Relaxed structures: Rh2Co3

Hydrostatic pressure was applied to Rh2Co3. The atoms and the lattice relaxed at each pressure.

Rh2Co3 (I4/mmm), spin-polarized, relaxed in WC (Quantum ESPRESSO):
{"group": "I4/mmm", "cell": {"a": 2.607, "c": 17.48}, "sites": [["Co", "2a", 0, 0, 0], ["Co", "4e", 0, 0, 0.4091], ["Rh", "4e", 0, 0, 0.1943]]}

Rh2Co3 (I4/mmm), spin-polarized, relaxed in OFR2 (VASP):
{"group": "I4/mmm", "cell": {"a": 2.611, "c": 17.297}, "sites": [["Co", "2a", 0, 0, 0], ["Co", "4e", 0, 0, 0.4096], ["Rh", "4e", 0, 0, 0.1941]]}

Rh2Co3 (I4/mmm), at 2 GPa, spin-polarized, relaxed in PBEsol (VASP):
{"group": "I4/mmm", "cell": {"a": 2.591, "c": 17.335}, "sites": [["Co", "2a", 0, 0, 0], ["Co", "4e", 0, 0, 0.4089], ["Rh", "4e", 0, 0, 0.1943]]}

Rh2Co3 (I4/mmm), at 4 GPa, spin-polarized, relaxed in PBEsol (VASP):
{"group": "I4/mmm", "cell": {"a": 2.585, "c": 17.28}, "sites": [["Co", "2a", 0, 0, 0], ["Co", "4e", 0, 0, 0.4089], ["Rh", "4e", 0, 0, 0.1943]]}

Rh2Co3 (I4/mmm), at 6 GPa, spin-polarized, relaxed in PBEsol (VASP):
{"group": "I4/mmm", "cell": {"a": 2.579, "c": 17.229}, "sites": [["Co", "2a", 0, 0, 0], ["Co", "4e", 0, 0, 0.4089], ["Rh", "4e", 0, 0, 0.1942]]}

Rh2Co3 (I4/mmm), at 6 GPa, spin-polarized, relaxed in WC (Quantum ESPRESSO):
{"group": "I4/mmm", "cell": {"a": 2.589, "c": 17.326}, "sites": [["Co", "2a", 0, 0, 0], ["Co", "4e", 0, 0, 0.4092], ["Rh", "4e", 0, 0, 0.1941]]}

Rh2Co3 (I4/mmm), at 6 GPa, spin-polarized, relaxed in OFR2 (VASP):
{"group": "I4/mmm", "cell": {"a": 2.593, "c": 17.147}, "sites": [["Co", "2a", 0, 0, 0], ["Co", "4e", 0, 0, 0.4098], ["Rh", "4e", 0, 0, 0.194]]}
